Relaxed structures from a DFT study of Mg on Y's site in Y3Al5O12 (Ia-3d)

They can include metastable forms and reference structures, such as a clean host or a free molecule. Learned potentials proposed many of the starting structures, and made any amorphous part.

A periodic cell (Al40MgO96Y23, charge -1), relaxed in r2SCAN:
160
Lattice="0 0 -12.0104 0 12.0104 0 12.0104 0 0" pbc="T T T"
Y 2.983 1.482 -11.965
Al 9.006 1.495 -12.002
Y 9.017 4.495 -12
Al 0.001 5.995 -12.006
Y 9.017 10.51 -12.002
Al 0.019 12 -11.99
Al 5.994 12.007 -12.003
O 0.601 7.785 -11.656
O 11.392 10.208 -11.652
O 5.401 1.781 -11.635
O 6.607 4.214 -11.636
O 7.787 0.361 -11.401
O 4.22 5.634 -11.41
O 10.219 6.374 -11.405
O 1.787 11.603 -11.43
O 9.612 2.623 -10.788
O 2.393 3.381 -10.798
O 8.405 8.642 -10.796
O 3.619 9.366 -10.81
Y 0.026 2.954 -10.475
Al 6.003 2.995 -10.503
Y 5.994 9.016 -10.509
Al 12.003 8.996 -10.52
O 11.727 0.588 -10.21
O 0.372 5.409 -10.222
O 6.373 6.613 -10.223
O 5.606 11.411 -10.212
O 3.278 1.193 -9.627
O 8.634 4.791 -9.615
O 2.638 7.218 -9.621
O 9.405 10.806 -9.607
O 7.223 2.392 -9.371
O 4.782 3.587 -9.376
O 10.79 8.396 -9.382
O 1.213 9.589 -9.415
Mg 1.502 11.827 -9.195
Al 4.424 0.007 -9.009
Y 7.505 0 -9.008
Al 10.587 -0.001 -9.001
Al 2.969 2.969 -8.996
Al 9.015 2.996 -9.003
Al 1.506 6.003 -9.005
Y 4.498 6.006 -9.007
Al 7.505 6.007 -9.009
Y 10.517 6.002 -9.006
Al 2.982 9.029 -9.019
Al 9.017 9.015 -9.011
O 1.211 2.504 -8.618
O 10.778 3.618 -8.628
O 4.784 8.418 -8.64
O 7.224 9.618 -8.647
O 9.406 1.204 -8.406
O 2.655 4.808 -8.39
O 8.638 7.22 -8.403
O 3.285 10.808 -8.42
O 5.606 0.602 -7.804
O 6.37 5.403 -7.795
O 0.37 6.602 -7.791
O 11.732 11.391 -7.814
Y 5.99 2.994 -7.507
Al 12.004 3.019 -7.496
Al 6.005 9.017 -7.513
Y 0.018 9.054 -7.526
O 3.617 2.64 -7.207
O 8.4 3.369 -7.218
O 2.385 8.634 -7.228
O 9.609 9.384 -7.226
O 10.217 5.637 -6.607
O 4.219 6.385 -6.604
O 7.788 11.649 -6.616
O 1.79 0.39 -6.505
O 11.394 1.801 -6.368
O 0.595 4.229 -6.351
O 6.609 7.799 -6.38
O 5.4 10.231 -6.385
Y 2.975 10.544 -6.054
Al 0.032 0.011 -6.039
Al 5.996 0.006 -6.012
Al 3.007 1.512 -5.988
Y 9.021 1.501 -6.013
Y 2.997 4.511 -6.012
Al 9.003 4.504 -6.004
Al 6.003 6.01 -6.007
Al 12.009 6.014 -6.004
Al 3 7.52 -6.006
Y 9.013 7.515 -6.012
Al 9.007 10.516 -6.013
O 6.611 1.79 -5.638
O 5.403 4.222 -5.633
O 11.399 7.798 -5.646
O 0.607 10.22 -5.627
O 4.233 0.381 -5.39
O 7.79 5.641 -5.402
O 1.788 6.384 -5.396
O 10.229 11.643 -5.42
O 2.405 2.657 -4.779
O 9.607 3.375 -4.786
O 3.605 8.654 -4.797
O 8.404 9.383 -4.794
Y 0.003 2.996 -4.497
Al 6.008 3.004 -4.504
Y 5.994 9.018 -4.513
Al 12.006 9.006 -4.511
O 0.345 0.618 -4.2
O 11.639 5.409 -4.213
O 5.637 6.614 -4.217
O 6.377 11.404 -4.218
O 8.64 1.214 -3.605
O 3.372 4.796 -3.6
O 9.373 7.22 -3.607
O 2.628 10.797 -3.599
O 4.794 2.402 -3.37
O 7.22 3.606 -3.366
O 1.209 8.398 -3.377
O 10.791 9.608 -3.374
Al 1.494 0.003 -3.005
Y 4.494 0.003 -3.006
Al 7.506 -0.001 -3.001
Y 10.512 0.001 -3.003
Al 3.002 3.004 -2.994
Al 9.008 3.002 -2.998
Y 1.5 6.005 -3.003
Al 4.504 6.01 -3.003
Y 7.505 6.006 -3.003
Al 10.505 6.005 -2.999
Al 2.998 9.013 -3.014
Al 9.005 9.009 -3.004
O 10.792 2.405 -2.624
O 1.212 3.612 -2.624
O 7.218 8.406 -2.639
O 4.791 9.614 -2.635
O 2.629 1.217 -2.406
O 9.373 4.791 -2.394
O 3.371 7.223 -2.405
O 8.638 10.796 -2.395
O 6.373 0.606 -1.788
O 5.636 5.401 -1.788
O 11.639 6.603 -1.786
O 0.362 11.397 -1.791
Al 0 3.002 -1.489
Y 5.997 2.996 -1.493
Y 0.001 9.008 -1.508
Al 6.005 9.01 -1.503
O 8.402 2.628 -1.209
O 3.611 3.362 -1.21
O 9.607 8.635 -1.218
O 2.399 9.363 -1.223
O 10.227 0.369 -0.59
O 1.791 5.632 -0.61
O 7.792 6.369 -0.602
O 4.221 11.636 -0.612
O 0.615 1.78 -0.374
O 11.405 4.211 -0.354
O 5.403 7.791 -0.374
O 6.606 10.223 -0.367
Al 3.004 4.497 -0.002
Al 6.005 6.004 0.001
Y 3 7.5 0
Al 9.004 7.505 0.001
Al 3.008 10.498 -0.012

A periodic cell (Al20MgO48Y11, charge +1), relaxed in r2SCAN:
80
Lattice="6.0052 6.0052 -6.0052 6.0052 6.0052 6.0052 6.0052 -6.0052 -6.0052" pbc="T T T"
O 11.734 0.682 -10.268
Al 10.555 -0.031 -9.227
Al 9.031 2.985 -9.021
O 13.236 2.38 -8.639
O 9.483 1.141 -8.439
Al 12.02 2.959 -7.513
O 8.447 3.325 -7.22
O 7.801 -0.332 -6.578
O 6.652 -4.203 -6.393
O 11.433 1.736 -6.362
O 12.6 4.188 -6.368
Al 9.025 -1.493 -6.007
Y 9.025 1.5 -5.995
Al 9.003 4.494 -6
Y 14.982 4.502 -6.045
Al 11.994 5.963 -5.972
O 6.588 1.865 -5.563
O 10.282 -0.367 -5.454
O 7.787 5.617 -5.445
O 13.786 6.374 -5.406
O 8.413 -2.613 -4.792
O 14.401 2.623 -4.787
O 9.548 3.372 -4.737
Y 6.031 -3.009 -4.508
Y 12.062 3.018 -4.488
Al 5.812 3.065 -4.527
O 6.369 -0.575 -4.216
O 11.635 5.37 -4.183
O 12.391 0.633 -4.112
O 15.387 4.761 -3.674
O 8.622 1.282 -3.559
O 9.336 7.207 -3.617
O 13.243 8.389 -3.361
O 4.779 2.344 -3.334
O 6.783 4.129 -3.308
Mg 7.604 6.217 -3.109
Y 4.49 -0.042 -2.997
Al 7.501 0.015 -3.003
Al 3.006 2.989 -2.988
Al 10.461 6.001 -2.991
Y 13.526 6.008 -2.984
Al 8.998 8.987 -3.004
Y 10.512 -0.013 -2.937
Al 9.201 3.005 -2.929
O 4.801 -2.422 -2.64
O 10.87 2.403 -2.608
O 13.264 3.635 -2.624
O 8.635 -1.203 -2.412
O 2.649 1.212 -2.365
O 9.301 4.792 -2.411
O 5.893 4.948 -2.348
O 6.369 0.576 -1.764
O 11.632 6.615 -1.781
Al 12.069 3.034 -1.48
Y 12.016 9.003 -1.497
Y 5.992 2.835 -1.426
O 8.378 2.638 -1.264
O 3.643 3.388 -1.212
O 9.598 8.629 -1.221
O 4.229 -0.393 -0.589
O 10.216 0.399 -0.619
O 7.729 6.369 -0.567
O 11.413 4.234 -0.371
Al 0.031 0.024 -0.003
Y 2.984 1.477 0.036
Al 8.989 1.509 -0.012
Y 8.992 4.531 -0.044
Al 11.995 6.024 0.014
Al 8.975 7.5 -0.017
Al 6.092 6.05 0.221
O 11.312 10.261 0.323
O 5.399 1.757 0.422
O 6.563 4.22 0.351
O 10.203 6.381 0.592
O 9.588 2.649 1.188
Al 6.006 3 1.528
O 8.625 4.782 2.411
O 4.793 3.613 2.649
Al 7.529 5.995 3.073
O 6.369 5.377 4.238

A periodic cell (Al20MgO48Y11, net moment 1 μB), relaxed in HSE06:
80
Lattice="6.0052 6.0052 -6.0052 6.0052 6.0052 6.0052 6.0052 -6.0052 -6.0052" pbc="T T T"
O 11.741 0.641 -10.199
Al 10.604 -0.014 -9.026
O 13.228 2.452 -8.605
O 9.42 1.189 -8.418
Al 12.003 3.026 -7.496
O 8.422 3.34 -7.227
O 7.797 -0.37 -6.622
O 6.63 -4.209 -6.38
O 11.414 1.783 -6.388
O 12.62 4.222 -6.355
Y 9.029 1.493 -6.051
Al 9.009 -1.507 -6.011
Al 9.03 4.484 -6.016
Y 15.021 4.522 -5.994
Al 6.048 6.003 -5.959
Al 12.003 6.005 -5.991
O 6.583 1.76 -5.7
O 7.801 5.598 -5.506
O 10.229 -0.362 -5.425
O 13.804 6.376 -5.392
O 8.399 -2.623 -4.791
O 14.425 2.656 -4.787
O 9.659 3.349 -4.806
Al 5.907 2.91 -4.578
Y 6.016 -3.034 -4.497
Y 12.033 2.998 -4.513
O 6.364 -0.589 -4.217
O 12.372 0.605 -4.215
O 11.615 5.407 -4.209
O 8.589 1.266 -3.606
O 15.418 4.796 -3.599
O 9.288 7.22 -3.583
O 7.287 3.286 -3.472
O 4.786 2.385 -3.355
O 13.228 8.394 -3.365
Al 3.017 -3.013 -3.012
Al 9.001 -2.995 -3.004
Y 4.492 -0.018 -2.99
Al 7.484 0.003 -2.996
Y 10.528 -0.002 -2.984
Al 3.006 3.006 -2.988
Al 9.111 3.039 -2.98
Al 10.426 5.997 -3.017
Y 13.514 6.002 -3.003
Mg 7.518 6.365 -2.728
O 4.794 -2.39 -2.637
O 10.825 2.4 -2.633
O 13.233 3.617 -2.644
O 8.658 -1.174 -2.41
O 2.631 1.21 -2.404
O 9.257 4.806 -2.414
O 5.784 5.359 -1.855
O 6.367 0.608 -1.779
O 11.607 6.581 -1.815
Y 6 2.99 -1.478
Al 12.038 3.009 -1.496
Y 12.014 9.013 -1.525
O 8.427 2.635 -1.214
O 3.62 3.358 -1.204
O 9.624 8.67 -1.204
O 4.23 -0.37 -0.607
O 10.237 0.37 -0.581
O 7.801 6.416 -0.586
O 11.399 4.206 -0.37
Y 2.971 1.467 0.047
Al 9.019 1.507 0.011
Y 8.993 4.523 -0.029
Al 6.032 6.004 -0.021
Al 11.995 5.984 -0.025
Al 9.021 7.527 0.006
O 5.403 1.795 0.372
O 6.619 4.211 0.367
O 11.405 10.211 0.381
O 10.219 6.378 0.607
O 9.616 2.65 1.213
Al 6.014 3.001 1.504
O 8.635 4.788 2.402
O 4.794 3.605 2.628
Al 7.505 6.002 3.004
O 6.347 5.389 4.197

A periodic cell (Al20MgO48Y11, net moment 1 μB), relaxed in HSE06:
80
Lattice="6.0052 6.0052 -6.0052 6.0052 6.0052 6.0052 6.0052 -6.0052 -6.0052" pbc="T T T"
O 11.811 0.527 -10.117
Al 10.508 0.028 -9.077
Al 14.984 2.979 -9.006
O 13.225 2.556 -8.633
O 9.384 1.211 -8.436
Al 12.007 3.024 -7.495
O 8.407 3.349 -7.234
O 7.801 -0.352 -6.621
O 11.409 1.8 -6.357
O 6.607 -4.224 -6.346
O 12.604 4.227 -6.341
Al 9.013 -1.49 -6.02
Y 9.008 1.51 -6.009
Al 9.039 4.486 -6.047
Y 15.005 4.5 -6.02
Al 6.037 5.982 -5.991
Al 12.006 6 -5.993
O 6.607 1.792 -5.644
O 7.822 5.604 -5.463
O 10.238 -0.356 -5.43
O 13.798 6.375 -5.397
O 8.417 -2.621 -4.817
O 14.409 2.644 -4.794
O 9.616 3.371 -4.803
Y 6.043 -3 -4.467
Al 6.002 3.006 -4.51
Y 12.006 3.022 -4.485
O 6.377 -0.594 -4.218
O 12.365 0.625 -4.167
O 11.622 5.411 -4.199
O 8.643 1.226 -3.618
O 15.388 4.801 -3.625
O 9.287 7.185 -3.642
O 4.804 2.39 -3.367
O 7.202 3.641 -3.377
Mg 7.684 5.797 -3.395
O 13.218 8.403 -3.373
Y 4.506 -0.009 -3.017
Al 7.516 0.003 -3.008
Y 10.507 0.019 -2.962
Al 3.016 3.003 -3.013
Al 9.004 3.027 -3.01
Al 10.453 6.021 -3
Y 13.49 6.009 -3.002
O 4.775 -2.389 -2.627
O 10.796 2.412 -2.62
O 13.235 3.604 -2.62
O 8.675 -1.173 -2.386
O 2.645 1.221 -2.385
O 9.316 4.805 -2.425
O 6.38 0.601 -1.792
O 11.621 6.614 -1.798
O 5.501 5.352 -1.706
Y 6.059 2.922 -1.507
Al 12.016 3.001 -1.482
Y 11.995 8.998 -1.506
O 8.404 2.62 -1.217
O 3.653 3.402 -1.229
O 9.608 8.637 -1.216
O 4.23 -0.364 -0.621
O 10.242 0.371 -0.542
O 7.75 6.364 -0.54
O 11.412 4.221 -0.363
Y 3.008 1.497 0.017
Al 9.009 1.505 0.013
Y 8.992 4.521 -0.048
Al 11.999 6.007 -0.006
Al 8.982 7.504 -0.016
Al 6.044 6.043 0.084
O 5.398 1.78 0.37
O 6.592 4.206 0.356
O 11.403 10.215 0.358
O 10.206 6.373 0.59
O 9.628 2.635 1.213
Al 5.996 3.001 1.5
O 8.633 4.802 2.397
O 4.78 3.59 2.634
Al 9.006 3.011 2.988
Al 7.513 6.011 3.024
O 6.367 5.397 4.218

A periodic cell (Al20MgO48Y11, charge +3), relaxed in HSE06:
80
Lattice="6.0052 6.0052 -6.0052 6.0052 6.0052 6.0052 6.0052 -6.0052 -6.0052" pbc="T T T"
O 11.757 0.559 -10.201
Al 8.992 -2.979 -8.961
Al 10.58 -0.078 -9.027
Al 9.047 2.935 -9.022
O 13.167 2.485 -8.609
O 9.435 1.159 -8.43
Al 11.955 3.035 -7.478
O 8.463 3.307 -7.257
O 7.798 -0.406 -6.632
O 11.427 1.77 -6.361
O 6.584 -4.2 -6.337
O 12.576 4.221 -6.337
Y 9.023 1.446 -6.056
Y 14.961 4.514 -6.056
Al 9.008 -1.521 -5.994
Al 9.085 4.399 -6.048
Al 12.008 6.011 -5.984
Al 17.886 6.021 -5.964
O 6.673 1.756 -5.692
O 7.66 5.468 -5.717
O 10.236 -0.396 -5.408
O 13.784 6.392 -5.409
Al 5.288 2.448 -4.891
O 8.382 -2.633 -4.784
O 14.418 2.648 -4.792
O 9.561 3.32 -4.74
Y 6 -2.985 -4.49
Y 12.081 2.966 -4.496
O 6.325 -0.6 -4.226
O 12.391 0.559 -4.22
O 11.607 5.423 -4.21
O 8.634 1.168 -3.609
O 15.386 4.767 -3.598
O 9.158 7.15 -3.635
O 13.26 8.389 -3.387
O 4.834 2.404 -3.248
Al 10.52 6.221 -3.108
Al 8.958 -2.99 -3.008
Y 10.521 -0.109 -3.044
Al 7.475 -0.03 -3.007
Al 9.206 2.739 -2.988
O 8.198 4.635 -3.012
Y 13.545 5.987 -3.021
Y 4.508 -0.029 -2.894
Mg 7.297 6.519 -2.706
O 4.766 -2.382 -2.632
O 10.884 2.317 -2.627
O 13.223 3.614 -2.621
O 9.419 4.722 -2.507
O 8.634 -1.212 -2.419
O 2.641 1.222 -2.381
O 6.382 0.601 -1.767
O 5.739 5.35 -1.817
O 11.612 6.637 -1.819
Al 12.027 3.022 -1.473
Y 12.111 9.035 -1.535
Y 5.955 2.995 -1.444
O 8.425 2.678 -1.29
O 9.543 8.628 -1.275
O 3.611 3.35 -1.184
O 4.196 -0.368 -0.564
O 10.198 0.358 -0.617
O 7.838 6.319 -0.634
O 11.306 4.272 -0.407
Al 12.056 5.99 -0.051
Al 8.917 7.549 -0.066
Y 2.942 1.515 -0.009
Al 8.986 1.502 -0.029
Al 6.013 5.97 -0.012
Y 8.959 4.498 0.145
O 11.227 10.048 0.335
O 5.367 1.796 0.383
O 6.644 4.185 0.377
O 10.339 6.756 0.666
O 9.613 2.618 1.188
Al 6.023 2.985 1.51
O 8.67 4.813 2.37
O 4.806 3.571 2.648
Al 7.535 6.023 2.998
O 6.435 5.386 4.268

A periodic cell (Al20MgO48Y11, charge +2, net moment 1 μB), relaxed in HSE06:
80
Lattice="6.0052 6.0052 -6.0052 6.0052 6.0052 6.0052 6.0052 -6.0052 -6.0052" pbc="T T T"
O 11.741 0.542 -10.202
Al 8.988 -2.978 -8.959
Al 10.56 -0.062 -9.019
Al 9.042 2.962 -9.033
O 13.184 2.435 -8.616
O 9.415 1.18 -8.436
Al 11.978 3.017 -7.49
O 8.462 3.331 -7.25
O 7.806 -0.398 -6.636
O 11.43 1.769 -6.37
O 12.585 4.215 -6.352
O 6.585 -4.221 -6.339
Y 9.028 1.459 -6.053
Y 14.947 4.509 -6.059
Al 9.01 -1.516 -5.993
Al 9.117 4.402 -6.033
Al 17.891 5.991 -5.963
O 6.674 1.764 -5.715
O 7.686 5.453 -5.647
O 10.218 -0.38 -5.384
O 13.786 6.382 -5.4
Al 5.294 2.449 -4.899
O 8.38 -2.638 -4.791
O 14.428 2.654 -4.791
O 9.668 3.309 -4.783
Y 6.011 -3.011 -4.487
Y 12.053 2.973 -4.499
O 6.336 -0.585 -4.231
O 12.381 0.575 -4.211
O 11.615 5.422 -4.229
O 8.61 1.243 -3.596
O 15.373 4.774 -3.598
O 9.2 7.146 -3.639
O 13.251 8.405 -3.395
O 4.838 2.414 -3.255
Al 10.471 6.093 -3.078
Al 8.97 -3.011 -3.018
Y 10.506 -0.05 -3.028
Al 7.484 0.002 -3.016
Al 9.171 2.876 -2.991
O 8.128 4.531 -3.019
Y 13.522 5.996 -3.028
Y 4.511 -0.034 -2.908
Mg 7.335 6.401 -2.718
O 4.781 -2.385 -2.635
O 10.854 2.337 -2.613
O 13.213 3.608 -2.623
O 8.635 -1.201 -2.436
O 2.642 1.217 -2.386
O 9.436 4.725 -2.367
O 6.381 0.597 -1.773
O 5.679 5.371 -1.784
O 11.605 6.602 -1.827
Y 12.096 9.044 -1.553
Y 6.012 3.035 -1.479
Al 12.024 3.01 -1.47
O 9.548 8.635 -1.271
O 8.41 2.645 -1.243
O 3.606 3.349 -1.183
O 4.2 -0.359 -0.58
O 10.197 0.347 -0.601
O 7.822 6.334 -0.611
O 11.34 4.256 -0.378
Al 12.063 5.988 -0.056
Al 8.919 7.55 -0.063
Al 6.007 0.012 0.013
Y 2.962 1.508 0.006
Al 8.991 1.496 -0.006
Y 8.962 4.484 0.05
Al 6.002 5.981 -0.008
O 5.382 1.81 0.345
O 11.229 10.055 0.332
O 6.634 4.2 0.374
O 10.348 6.766 0.664
O 9.626 2.626 1.19
Al 6.011 2.99 1.493
O 8.673 4.815 2.36
O 4.801 3.579 2.637
Al 7.526 6.012 3.001
O 6.408 5.39 4.26

A periodic cell (Al20MgO48Y11, net moment 1 μB), relaxed in DD-RSH-CAM:
80
Lattice="6.0052 6.0052 -6.0052 6.0052 6.0052 6.0052 6.0052 -6.0052 -6.0052" pbc="T T T"
O 11.741 0.63 -10.199
Al 9.007 -2.998 -8.993
Al 10.603 -0.01 -9.025
Al 9.022 2.99 -9.017
O 13.224 2.464 -8.601
O 9.417 1.188 -8.435
Al 11.998 3.031 -7.495
O 8.442 3.328 -7.224
O 7.801 -0.367 -6.604
O 6.622 -4.205 -6.378
O 11.427 1.79 -6.383
O 12.603 4.221 -6.353
Al 9.007 -1.511 -6.01
Y 9.037 1.488 -6.035
Al 9.031 4.483 -6.024
Y 15.018 4.523 -6.003
Al 6.047 6.006 -5.969
Al 12.004 6.005 -5.994
O 6.561 1.767 -5.693
O 7.798 5.594 -5.548
O 10.232 -0.372 -5.445
O 13.805 6.374 -5.409
O 8.411 -2.63 -4.791
O 14.442 2.66 -4.79
O 9.643 3.351 -4.805
Al 5.875 2.915 -4.594
Y 6.014 -3.037 -4.496
Y 12.034 2.999 -4.512
O 6.368 -0.569 -4.211
O 12.374 0.592 -4.219
O 11.618 5.424 -4.207
O 8.629 1.248 -3.589
O 15.42 4.798 -3.584
O 9.28 7.212 -3.557
O 7.266 3.309 -3.481
O 4.791 2.403 -3.351
O 13.224 8.406 -3.364
Al 9.002 -2.999 -3.001
Y 4.494 -0.025 -2.987
Al 7.502 0.014 -3
Y 10.522 -0.008 -3.001
Al 9.129 3.017 -2.981
Al 10.425 5.989 -3.012
Y 13.515 6.003 -3.002
Mg 7.509 6.41 -2.685
O 4.797 -2.403 -2.642
O 10.839 2.417 -2.632
O 13.235 3.607 -2.644
O 8.658 -1.183 -2.419
O 2.634 1.208 -2.424
O 9.272 4.786 -2.423
O 6.37 0.601 -1.786
O 5.779 5.383 -1.847
O 11.61 6.563 -1.814
Y 5.977 2.997 -1.459
Al 12.044 3.012 -1.494
Y 12.017 9.016 -1.529
O 8.431 2.635 -1.22
O 3.604 3.351 -1.2
O 9.613 8.666 -1.201
O 4.232 -0.369 -0.595
O 10.233 0.371 -0.567
O 7.804 6.417 -0.576
O 11.422 4.204 -0.362
Y 2.965 1.46 0.05
Al 9.014 1.507 0.005
Y 8.997 4.519 -0.036
Al 6.03 6.005 -0.019
Al 11.997 5.985 -0.021
Al 9.022 7.526 0.008
O 5.416 1.798 0.369
O 6.61 4.209 0.367
O 11.403 10.212 0.369
O 10.216 6.375 0.595
O 9.595 2.652 1.205
Al 6.015 3 1.503
O 8.637 4.788 2.419
O 4.796 3.583 2.628
Al 7.504 6.001 3.003
O 6.341 5.398 4.187

A periodic cell (Al20MgO48Y11, net moment 1 μB), relaxed in DD-RSH-CAM:
80
Lattice="6.0052 6.0052 -6.0052 6.0052 6.0052 6.0052 6.0052 -6.0052 -6.0052" pbc="T T T"
O 11.82 0.507 -10.13
Al 10.508 0.039 -9.108
Al 14.979 2.977 -9.004
O 13.223 2.592 -8.636
O 9.386 1.208 -8.464
Al 12.009 3.026 -7.493
O 8.427 3.341 -7.234
O 7.809 -0.347 -6.606
O 6.596 -4.219 -6.35
O 11.434 1.803 -6.348
O 12.588 4.23 -6.337
Al 9.045 4.485 -6.058
Al 9.019 -1.491 -6.018
Y 9.017 1.508 -6.004
Y 15.001 4.501 -6.021
Al 6.035 5.984 -5.999
Al 12.006 6 -5.989
O 6.595 1.794 -5.649
O 7.827 5.603 -5.491
O 10.241 -0.354 -5.441
O 13.8 6.374 -5.41
O 8.428 -2.623 -4.818
O 14.427 2.653 -4.788
O 9.602 3.375 -4.808
Y 6.05 -2.997 -4.472
Al 6.003 3.003 -4.51
Y 12.003 3.027 -4.484
O 6.377 -0.583 -4.212
O 12.353 0.608 -4.157
O 11.622 5.426 -4.194
O 8.645 1.224 -3.601
O 15.387 4.81 -3.615
O 9.277 7.175 -3.639
Mg 7.704 5.752 -3.474
O 4.807 2.407 -3.363
O 7.201 3.62 -3.38
O 13.211 8.417 -3.367
Y 4.505 -0.009 -3.018
Al 7.516 0.002 -3.006
Y 10.501 0.023 -2.954
Al 3.015 3.006 -3.006
Al 9.003 3.026 -3.011
Al 10.449 6.022 -3
Y 13.488 6.011 -2.999
O 4.778 -2.405 -2.63
O 10.793 2.431 -2.619
O 13.228 3.595 -2.625
O 8.678 -1.167 -2.392
O 2.645 1.216 -2.405
O 9.306 4.807 -2.447
O 6.379 0.596 -1.794
O 11.618 6.598 -1.8
O 5.495 5.364 -1.717
Y 6.059 2.917 -1.504
Al 12.015 3.006 -1.482
Y 11.992 8.995 -1.505
O 8.411 2.626 -1.213
O 3.626 3.391 -1.223
O 9.587 8.63 -1.21
O 4.232 -0.362 -0.61
O 10.237 0.372 -0.53
O 7.759 6.359 -0.467
O 11.429 4.222 -0.359
Y 3.011 1.506 0.004
Al 9.007 1.507 0.013
Y 8.99 4.526 -0.043
Al 12.003 6.007 -0.002
Al 8.988 7.503 0.007
Al 6.052 6.045 0.111
O 5.413 1.78 0.368
O 6.577 4.201 0.361
O 11.417 10.212 0.358
O 10.215 6.369 0.584
O 9.608 2.642 1.209
Al 5.991 2.998 1.504
O 8.632 4.803 2.42
O 4.778 3.569 2.641
Al 9.005 3.009 2.986
Al 7.508 6.01 3.029
O 6.359 5.409 4.218

A periodic cell (Al20MgO48Y11, charge +3), relaxed in DD-RSH-CAM:
80
Lattice="6.0052 6.0052 -6.0052 6.0052 6.0052 6.0052 6.0052 -6.0052 -6.0052" pbc="T T T"
O 11.756 0.536 -10.215
Al 8.99 -2.983 -8.964
Al 10.579 -0.074 -9.036
Al 9.045 2.936 -9.019
O 13.154 2.489 -8.622
O 9.434 1.164 -8.445
Al 11.955 3.037 -7.483
O 8.481 3.313 -7.244
O 7.803 -0.407 -6.62
O 11.435 1.775 -6.368
O 6.581 -4.202 -6.339
O 12.557 4.218 -6.338
Y 14.957 4.508 -6.063
Al 9.007 -1.522 -5.996
Y 9.015 1.437 -6.049
Al 9.123 4.384 -6.042
Al 12.014 6.012 -5.984
O 6.66 1.747 -5.703
O 7.674 5.449 -5.691
O 10.232 -0.397 -5.422
O 13.786 6.39 -5.424
Al 5.28 2.427 -4.897
O 8.393 -2.637 -4.79
O 14.425 2.652 -4.797
O 9.555 3.315 -4.728
Y 5.997 -2.981 -4.494
Y 12.095 2.95 -4.5
O 6.323 -0.582 -4.222
O 12.394 0.55 -4.228
O 11.619 5.453 -4.216
O 8.64 1.169 -3.585
O 15.386 4.763 -3.577
O 9.169 7.15 -3.624
O 13.261 8.408 -3.385
O 4.826 2.401 -3.257
Y 10.528 -0.126 -3.056
Al 10.53 6.223 -3.106
Al 8.951 -2.993 -3.008
Al 7.476 -0.026 -3.005
Al 9.229 2.725 -2.976
O 8.239 4.655 -2.978
Y 13.551 5.985 -3.024
Y 4.501 -0.029 -2.893
Mg 7.288 6.536 -2.684
O 4.763 -2.39 -2.634
O 10.898 2.328 -2.627
O 13.226 3.599 -2.623
O 9.448 4.729 -2.51
O 8.633 -1.213 -2.435
O 2.633 1.214 -2.382
O 6.375 0.587 -1.769
O 5.733 5.376 -1.816
O 11.624 6.623 -1.825
Al 12.035 3.024 -1.473
Y 12.114 9.049 -1.533
Y 5.941 3.002 -1.448
O 8.448 2.682 -1.288
O 9.5 8.63 -1.282
O 3.602 3.342 -1.18
O 4.19 -0.362 -0.553
O 10.189 0.359 -0.6
O 7.834 6.326 -0.621
O 11.331 4.267 -0.397
Al 12.063 5.989 -0.056
Al 8.914 7.553 -0.067
Al 11.872 0.038 0.016
Y 2.953 1.525 0.001
Al 8.983 1.504 -0.026
Al 6.007 5.973 -0.016
Y 8.941 4.497 0.15
O 11.205 10.014 0.318
O 5.382 1.805 0.373
O 6.629 4.183 0.376
O 10.338 6.775 0.652
O 9.594 2.624 1.188
Al 6.024 2.984 1.511
O 8.662 4.818 2.381
O 4.805 3.55 2.646
Al 7.517 6.019 3.01
O 6.397 5.402 4.256

A periodic cell (Al20MgO48Y11, charge +2, net moment 1 μB), relaxed in DD-RSH-CAM:
80
Lattice="6.0052 6.0052 -6.0052 6.0052 6.0052 6.0052 6.0052 -6.0052 -6.0052" pbc="T T T"
O 11.748 0.519 -10.213
Al 8.988 -2.977 -8.957
Al 10.566 -0.06 -9.026
Al 9.044 2.959 -9.034
O 13.174 2.433 -8.624
O 9.417 1.178 -8.451
Al 11.979 3.012 -7.494
O 8.48 3.33 -7.252
O 7.809 -0.396 -6.621
O 11.437 1.774 -6.369
O 12.57 4.21 -6.354
O 6.582 -4.217 -6.34
Y 14.95 4.508 -6.065
Al 9.01 -1.514 -5.992
Y 9.021 1.455 -6.048
Al 9.135 4.391 -6.04
Al 17.881 6.002 -5.98
O 6.658 1.76 -5.728
O 7.696 5.453 -5.675
O 10.217 -0.379 -5.395
O 13.784 6.375 -5.413
Al 5.288 2.44 -4.904
O 8.392 -2.641 -4.792
O 14.436 2.661 -4.793
O 9.653 3.311 -4.781
Y 6.005 -3.008 -4.488
Y 12.052 2.97 -4.498
O 6.335 -0.558 -4.227
O 12.379 0.567 -4.214
O 11.615 5.441 -4.231
O 8.615 1.248 -3.577
O 15.375 4.773 -3.573
O 9.203 7.139 -3.633
O 13.251 8.42 -3.394
O 4.837 2.418 -3.262
Al 10.475 6.093 -3.073
Al 8.963 -3.017 -3.017
Y 10.511 -0.055 -3.032
Al 7.485 0.01 -3.014
Al 9.177 2.88 -2.978
O 8.157 4.527 -2.976
Y 13.525 5.995 -3.027
Y 4.503 -0.032 -2.908
Mg 7.342 6.397 -2.697
O 4.783 -2.394 -2.635
O 10.856 2.353 -2.616
O 13.214 3.592 -2.62
O 8.632 -1.198 -2.454
O 2.636 1.213 -2.393
O 9.459 4.729 -2.354
O 6.374 0.581 -1.775
O 5.683 5.392 -1.786
O 11.614 6.586 -1.832
Y 12.096 9.047 -1.558
Y 6.006 3.036 -1.478
Al 12.021 3.011 -1.47
O 9.512 8.637 -1.275
O 8.423 2.636 -1.231
O 3.597 3.352 -1.179
O 4.195 -0.357 -0.568
O 10.19 0.345 -0.588
O 7.822 6.338 -0.59
O 11.362 4.251 -0.367
Al 12.066 5.988 -0.06
Al 8.917 7.554 -0.059
Al 6.006 0.011 0.011
Y 2.981 1.527 0.003
Al 8.989 1.491 0
Y 8.949 4.476 0.038
Al 6.002 5.985 -0.01
O 5.4 1.814 0.343
O 11.226 10.034 0.316
O 6.613 4.2 0.375
O 10.348 6.783 0.653
O 9.609 2.627 1.192
Al 6.01 2.99 1.497
O 8.67 4.816 2.368
O 4.798 3.56 2.636
Al 7.521 6.012 2.997
O 6.394 5.401 4.245
